Relaxed structures: TiMoSe4

One point defect at a time was put into TiMoSe4: Ti vacancy; Se vacancy (next to 3 Ti); Mo vacancy. The perfect cell has 24 atoms. Its lattice was held, and the atoms relaxed.

A neutral Ti vacancy in TiMoSe4 (P-6m2), 24-atom cell, relaxed in PBE+D3(BJ) (GPAW):
{"group": "P-6m2", "cell": {"a": 6.712, "c": 12.465}, "sites": [["Mo", "1c", "1/3", "2/3", 0], ["Mo", "3j", 0.3335, 0.1667, 0], ["Se", "2g", 0, 0, 0.1319], ["Se", "2h", "1/3", "2/3", 0.368], ["Se", "6n", 0.3375, 0.1687, 0.3725], ["Se", "6n", 0.5001, 0.0001, 0.1321], ["Ti", "3k", 0.0023, 0.5011, 0.5]]}

A neutral Se vacancy (next to 3 Ti) in TiMoSe4 (P-6m2), 24-atom cell, relaxed in PBE+D3(BJ) (GPAW):
{"group": "P3m1", "cell": {"a": 6.712, "c": 12.465}, "sites": [["Mo", "1a", 0, 0, 0.9986], ["Mo", "3d", 0.0005, 0.5002, 0.9985], ["Se", "1a", 0, 0, 0.4176], ["Se", "1c", "2/3", "1/3", 0.1297], ["Se", "1c", "2/3", "1/3", 0.867], ["Se", "3d", 0.1663, 0.3326, 0.1306], ["Se", "3d", 0.1664, 0.3328, 0.8666], ["Se", "3d", 0.5011, 0.0022, 0.6335], ["Se", "3d", 0.5029, 0.0059, 0.3608], ["Ti", "1c", "2/3", "1/3", 0.5001], ["Ti", "3d", 0.1907, 0.3815, 0.4952]]}

A neutral Mo vacancy in TiMoSe4 (P-6m2), 24-atom cell, relaxed in PBE+D3(BJ) (GPAW):
{"group": "P-6m2", "cell": {"a": 6.712, "c": 12.465}, "sites": [["Mo", "3j", 0.003, 0.5015, 0], ["Se", "2g", 0, 0, 0.3688], ["Se", "2i", "2/3", "1/3", 0.1313], ["Se", "6n", 0, 0.5, 0.3682], ["Se", "6n", 0.1665, 0.333, 0.1294], ["Ti", "1f", "2/3", "1/3", 0.5], ["Ti", "3k", 0.1667, 0.3335, 0.5]]}
